Relaxed structures: CsRbFCl

In CsRbFCl, every Rb atom was replaced by K or Ag. Each began in the structure of CsRbFCl, and the atoms and the lattice relaxed within its symmetry.

CsKFCl (P4/mmm), held on the lattice of CsRbFCl, relaxed in PBEsol (Quantum ESPRESSO):
{"group": "P4/mmm", "cell": {"a": 4.631, "c": 6.188}, "sites": [["Cl", "1c", 0.5, 0.5, 0], ["Cs", "1a", 0, 0, 0], ["F", "1b", 0, 0, 0.5], ["K", "1d", 0.5, 0.5, 0.5]]}
